Crystal record: Hg2Zn3O5 (R3m)

This crystal was built from Cd2Zn3O5 (R3m; itself made from ZnO by substitution) by replacing Cd by Hg.

PBE: plane-wave DFT (VASP), gave the structure
SevenNet-l3i5: machine-learned potential, relaxed for itself

Computing times, on virtual CPUs of a shared server
Method | k-points | One run
PBE (VASP) | 10×10×10 | 1.9 min on 8 CPUs
r2SCAN (VASP) | 10×10×10 | 12 min on 12 CPUs
SevenNet-l3i5 | n/a | under 1 s on 1 CPU
One run is the wall time to compute the 10-atom cell from scratch, at fixed geometry with those k-points, plus any analysis of its bands, orbitals and charges, which differs between methods.

The crystal is trigonal, R3m (No. 160, hexagonal axes), with a = 3.370 Å, c = 44.103 Å. Its sites are O 3a (0, 0, 0.6522), 3a (0, 0, 0.2597), 3a (0, 0, 0.8479), 3a (0, 0, 0.4375), 3a (0, 0, 0.0451); Zn 3a (0, 0, 0.0004), 3a (0, 0, 0.6073), 3a (0, 0, 0.3934); Hg 3a (0, 0, 0.2084), 3a (0, 0, 0.7981). Zn has 4 O at 1.95 to 2.05 Å; Hg has 4 O at 2.20 to 2.29 Å.

At 0 K, SevenNet-l3i5 finds a vibration that is very soft or unstable.

Formation energy (eV/atom): PBE gives −0.877, SevenNet-l3i5 gives −0.869
Volume per atom (Å³): PBE gives 14.45, SevenNet-l3i5 gives 14.54

It has no band gap in PBE. Local-orbital LDA in the program SIESTA disagrees on the formation energy, giving −1.193 eV/atom.